Relaxed structures: Ge2InSbTe5

In Ge2InSbTe5, every Te atom was replaced by S or Se. Each began in the structure of Ge2InSbTe5, and the atoms and the lattice relaxed within its symmetry.

Ge2InSbTe5 (R3m), relaxed in LDA (CP2K):
{"group": "R3m", "cell": {"a": 4.188, "c": 50.827}, "sites": [["Ge", "3a", 0, 0, 0.5054], ["Ge", "3a", 0, 0, 0.9071], ["In", "3a", 0, 0, 0.1014], ["Sb", "3a", 0, 0, 0.6925], ["Te", "3a", 0, 0, 0.2006], ["Te", "3a", 0, 0, 0.3991], ["Te", "3a", 0, 0, 0.6018], ["Te", "3a", 0, 0, 0.8002], ["Te", "3a", 0, 0, 0.992]]}

Ge2InSbS5 (R3m), relaxed in rev-vdW-DF2 (VASP):
{"group": "R3m", "cell": {"a": 3.817, "c": 48.107}, "sites": [["Ge", "3a", 0, 0, 0.0881], ["Ge", "3a", 0, 0, 0.4927], ["In", "3a", 0, 0, 0.9008], ["S", "3a", 0, 0, 0.0054], ["S", "3a", 0, 0, 0.2064], ["S", "3a", 0, 0, 0.3961], ["S", "3a", 0, 0, 0.6018], ["S", "3a", 0, 0, 0.8002], ["Sb", "3a", 0, 0, 0.3085]]}

Ge2InSbS5 (R3m), relaxed in LDA (CP2K):
{"group": "R3m", "cell": {"a": 3.76, "c": 46.079}, "sites": [["Ge", "3a", 0, 0, 0.09], ["Ge", "3a", 0, 0, 0.493], ["In", "3a", 0, 0, 0.8995], ["S", "3a", 0, 0, 0.0072], ["S", "3a", 0, 0, 0.2035], ["S", "3a", 0, 0, 0.3974], ["S", "3a", 0, 0, 0.6008], ["S", "3a", 0, 0, 0.7997], ["Sb", "3a", 0, 0, 0.309]]}

Ge2InSbSe5 (R3m), relaxed in rev-vdW-DF2 (VASP):
{"group": "R3m", "cell": {"a": 3.984, "c": 49.59}, "sites": [["Ge", "3a", 0, 0, 0.5066], ["Ge", "3a", 0, 0, 0.9103], ["In", "3a", 0, 0, 0.0999], ["Sb", "3a", 0, 0, 0.6917], ["Se", "3a", 0, 0, 0.2], ["Se", "3a", 0, 0, 0.3985], ["Se", "3a", 0, 0, 0.6034], ["Se", "3a", 0, 0, 0.7959], ["Se", "3a", 0, 0, 0.9935]]}

Ge2InSbSe5 (R3m), relaxed in LDA (CP2K):
{"group": "R3m", "cell": {"a": 3.922, "c": 47.902}, "sites": [["Ge", "3a", 0, 0, 0.5064], ["Ge", "3a", 0, 0, 0.9089], ["In", "3a", 0, 0, 0.1008], ["Sb", "3a", 0, 0, 0.6915], ["Se", "3a", 0, 0, 0.2004], ["Se", "3a", 0, 0, 0.3991], ["Se", "3a", 0, 0, 0.6025], ["Se", "3a", 0, 0, 0.7979], ["Se", "3a", 0, 0, 0.9924]]}
